Relaxed structures: Mn2ZrGe2

The outermost plane of Mn on both faces of a (100) film of Mn2ZrGe2 was replaced by Ti, Fe or Ni. The film has 20 atoms in its cell. They relaxed, at the in-plane lattice that an earlier step gave it.

A (100) film of Mn2ZrGe2, about 8 Å thick (on the ordered crystal's own axes), spin-polarized, relaxed in PBEsol:
20
Lattice="10.6473 0 0 0 3.7507 0 0 0 18.626" pbc="T T F"
Ge 1.256 1.875 6.332
Ge 9.391 1.875 6.332
Mn 2.749 0 6.557
Mn 7.898 0 6.557
Zr 5.324 1.875 6.912
Zr 0 0 8.21
Mn 2.712 1.875 8.305
Mn 7.935 1.875 8.305
Ge 4.113 0 8.547
Ge 6.534 0 8.547
Ge 1.21 1.875 10.079
Ge 9.437 1.875 10.079
Mn 2.612 0 10.321
Mn 8.036 0 10.321
Zr 5.324 1.875 10.416
Zr 0 0 11.714
Mn 2.575 1.875 12.069
Mn 8.072 1.875 12.069
Ge 4.067 0 12.294
Ge 6.58 0 12.294

A (100) film of Mn2ZrGe2, about 8 Å thick (on the ordered crystal's own axes), spin-polarized, relaxed in r2SCAN (doubtful):
20
Lattice="10.6473 0 0 0 3.7507 0 0 0 18.626" pbc="T T F"
Mn 2.878 0 6.099
Mn 7.77 0 6.099
Ge 1.203 1.875 6.141
Ge 9.444 1.875 6.141
Zr 5.324 1.875 6.693
Mn 2.556 1.875 8.216
Mn 8.092 1.875 8.216
Zr 0 0 8.266
Ge 4.127 0 8.396
Ge 6.521 0 8.396
Ge 1.197 1.875 10.23
Ge 9.45 1.875 10.23
Mn 2.768 0 10.41
Mn 7.879 0 10.41
Zr 5.324 1.875 10.36
Zr 0 0 11.933
Ge 4.121 0 12.485
Ge 6.527 0 12.485
Mn 2.446 1.875 12.527
Mn 8.201 1.875 12.527

A (100) film of Mn2ZrGe2, about 8 Å thick (on the ordered crystal's own axes), with Ti for the outermost Mn, spin-polarized, relaxed in PBEsol:
20
Lattice="10.6473 0 0 0 3.7507 0 0 0 18.9612" pbc="T T F"
Ge 1.212 1.875 6.314
Ge 9.435 1.875 6.314
Ti 2.943 0 6.594
Ti 7.704 0 6.594
Zr 5.324 1.875 7.262
Zr 0 0 8.216
Mn 2.757 1.875 8.227
Mn 7.89 1.875 8.227
Ge 4.072 0 8.927
Ge 6.575 0 8.927
Ge 1.252 1.875 10.035
Ge 9.395 1.875 10.035
Mn 2.567 0 10.734
Mn 8.081 0 10.734
Zr 5.324 1.875 10.745
Zr 0 0 11.699
Ti 2.38 1.875 12.368
Ti 8.267 1.875 12.368
Ge 4.112 0 12.647
Ge 6.536 0 12.647

A (100) film of Mn2ZrGe2, about 8 Å thick (on the ordered crystal's own axes), with Ti for the outermost Mn, spin-polarized, relaxed in r2SCAN (doubtful):
20
Lattice="10.6473 0 0 0 3.7507 0 0 0 18.9612" pbc="T T F"
Ti 2.981 0 6.31
Ti 7.666 0 6.31
Ge 1.204 1.875 6.266
Ge 9.443 1.875 6.266
Zr 5.324 1.875 7.013
Zr 0 0 8.261
Mn 2.619 1.875 8.31
Mn 8.029 1.875 8.31
Ge 4.111 0 8.713
Ge 6.536 0 8.713
Ge 1.213 1.875 10.248
Ge 9.435 1.875 10.248
Mn 2.705 0 10.651
Mn 7.942 0 10.651
Zr 5.324 1.875 10.7
Zr 0 0 11.948
Ge 4.12 0 12.695
Ge 6.528 0 12.695
Ti 2.343 1.875 12.651
Ti 8.305 1.875 12.651

A (100) film of Mn2ZrGe2, about 8 Å thick (on the ordered crystal's own axes), with Fe for the outermost Mn, spin-polarized, relaxed in PBEsol:
20
Lattice="10.6473 0 0 0 3.7507 0 0 0 18.9612" pbc="T T F"
Ge 1.254 1.875 6.4
Ge 9.394 1.875 6.4
Fe 2.61 0 6.91
Fe 8.037 0 6.91
Zr 5.324 1.875 7.132
Zr 0 0 8.296
Mn 2.702 1.875 8.384
Mn 7.945 1.875 8.384
Ge 4.108 0 8.766
Ge 6.539 0 8.766
Ge 1.216 1.875 10.195
Ge 9.432 1.875 10.195
Mn 2.622 0 10.577
Mn 8.025 0 10.577
Zr 5.324 1.875 10.665
Zr 0 0 11.829
Fe 2.714 1.875 12.051
Fe 7.934 1.875 12.051
Ge 4.07 0 12.561
Ge 6.577 0 12.561

A (100) film of Mn2ZrGe2, about 8 Å thick (on the ordered crystal's own axes), with Fe for the outermost Mn, spin-polarized, relaxed in r2SCAN (doubtful):
20
Lattice="10.6473 0 0 0 3.7507 0 0 0 18.9612" pbc="T T F"
Ge 1.225 1.875 6.256
Ge 9.422 1.875 6.256
Fe 2.589 0 6.721
Fe 8.058 0 6.721
Zr 5.324 1.875 6.971
Zr 0 0 8.369
Mn 2.594 1.875 8.388
Mn 8.054 1.875 8.388
Ge 4.124 0 8.625
Ge 6.524 0 8.625
Ge 1.2 1.875 10.337
Ge 9.447 1.875 10.337
Mn 2.73 0 10.573
Mn 7.917 0 10.573
Zr 5.324 1.875 10.592
Zr 0 0 11.99
Fe 2.735 1.875 12.24
Fe 7.913 1.875 12.24
Ge 4.099 0 12.705
Ge 6.548 0 12.705

A (100) film of Mn2ZrGe2, about 8 Å thick (on the ordered crystal's own axes), with Ni for the outermost Mn, spin-polarized, relaxed in PBEsol:
20
Lattice="10.6473 0 0 0 3.7507 0 0 0 18.9612" pbc="T T F"
Ge 1.242 1.875 6.483
Ge 9.406 1.875 6.483
Ni 2.555 0 6.846
Ni 8.093 0 6.846
Zr 5.324 1.875 7.014
Zr 0 0 8.469
Mn 2.644 1.875 8.487
Mn 8.003 1.875 8.487
Ge 4.098 0 8.602
Ge 6.55 0 8.602
Ge 1.226 1.875 10.359
Ge 9.421 1.875 10.359
Mn 2.679 0 10.474
Mn 7.968 0 10.474
Zr 5.324 1.875 10.493
Zr 0 0 11.947
Ni 2.769 1.875 12.115
Ni 7.878 1.875 12.115
Ge 4.082 0 12.478
Ge 6.565 0 12.478

A (100) film of Mn2ZrGe2, about 8 Å thick (on the ordered crystal's own axes), with Ni for the outermost Mn, spin-polarized, relaxed in r2SCAN (doubtful):
20
Lattice="10.6473 0 0 0 3.7507 0 0 0 18.9612" pbc="T T F"
Ge 1.216 1.875 6.227
Ge 9.431 1.875 6.227
Ni 2.544 0 6.722
Ni 8.103 0 6.722
Zr 5.324 1.875 6.887
Mn 2.524 1.875 8.364
Mn 8.124 1.875 8.364
Zr 0 0 8.51
Ge 4.106 0 8.526
Ge 6.541 0 8.526
Ge 1.218 1.875 10.436
Ge 9.429 1.875 10.436
Zr 5.324 1.875 10.451
Mn 2.8 0 10.597
Mn 7.847 0 10.597
Zr 0 0 12.074
Ni 2.779 1.875 12.24
Ni 7.868 1.875 12.24
Ge 4.107 0 12.734
Ge 6.54 0 12.734
